Relaxed structures: TiC

One point defect at a time was put into TiC: Ti vacancy; Cu interstitial. The perfect cell has 54 atoms. Its lattice was held, and the atoms relaxed.

A neutral Ti vacancy in TiC (F-43m), 54-atom cell, spin-polarized, relaxed in r2SCAN (VASP):
{"group": "F-43m", "cell": {"a": 14.168}, "sites": [["C", "4b", 0, 0, 0.5], ["C", "16e", 0.1562, 0.1562, 0.1562], ["C", "16e", 0.1664, 0.1664, 0.8336], ["C", "24f", 0, 0, 0.1673], ["C", "48h", 0.001, 0.1665, 0.6665], ["Ti", "16e", 0.0834, 0.0834, 0.5834], ["Ti", "16e", 0.0838, 0.0838, 0.9162], ["Ti", "24g", 0.0823, 0.25, 0.75], ["Ti", "48h", 0.0821, 0.0821, 0.2512]]}

A neutral Ti vacancy in TiC (F-43m), 54-atom cell, spin-polarized, relaxed in PBEsol (VASP):
{"group": "F-43m", "cell": {"a": 14.06}, "sites": [["C", "4c", 0.25, 0.25, 0.25], ["C", "16e", 0.0836, 0.0836, 0.9164], ["C", "16e", 0.0942, 0.0942, 0.5942], ["C", "24g", 0.0828, 0.25, 0.75], ["C", "48h", 0.0835, 0.0835, 0.249], ["Ti", "16e", 0.1661, 0.1661, 0.8339], ["Ti", "16e", 0.1666, 0.1666, 0.1666], ["Ti", "24f", 0, 0, 0.168], ["Ti", "48h", 0.001, 0.1679, 0.3321]]}

A neutral Cu interstitial in TiC (F-43m), 54-atom cell, spin-polarized, relaxed in r2SCAN (VASP):
{"group": "F-43m", "cell": {"a": 14.168}, "sites": [["C", "4d", 0.25, 0.25, 0.75], ["C", "16e", 0.0811, 0.0811, 0.0811], ["C", "16e", 0.0834, 0.0834, 0.4166], ["C", "24g", 0.0844, 0.25, 0.25], ["C", "48h", 0.0845, 0.0845, 0.7481], ["Cu", "4a", 0, 0, 0], ["Ti", "4b", 0, 0, 0.5], ["Ti", "16e", 0.1657, 0.1657, 0.1657], ["Ti", "16e", 0.1671, 0.1671, 0.8329], ["Ti", "24f", 0, 0, 0.1758], ["Ti", "48h", 0.0004, 0.1667, 0.3333]]}

A neutral Cu interstitial in TiC (F-43m), 54-atom cell, spin-polarized, relaxed in PBEsol (VASP) (doubtful):
{"group": "F-43m", "cell": {"a": 14.06}, "sites": [["C", "4a", 0, 0, 0], ["C", "16e", 0.1665, 0.1665, 0.3335], ["C", "16e", 0.1691, 0.1691, 0.6691], ["C", "24f", 0, 0, 0.3347], ["C", "48h", 0.0021, 0.1652, 0.1652], ["Cu", "4d", 0.25, 0.25, 0.75], ["Ti", "4c", 0.25, 0.25, 0.25], ["Ti", "16e", 0.0829, 0.0829, 0.9171], ["Ti", "16e", 0.0846, 0.0846, 0.5846], ["Ti", "24g", 0.0736, 0.25, 0.75], ["Ti", "48h", 0.0832, 0.2494, 0.4168]]}
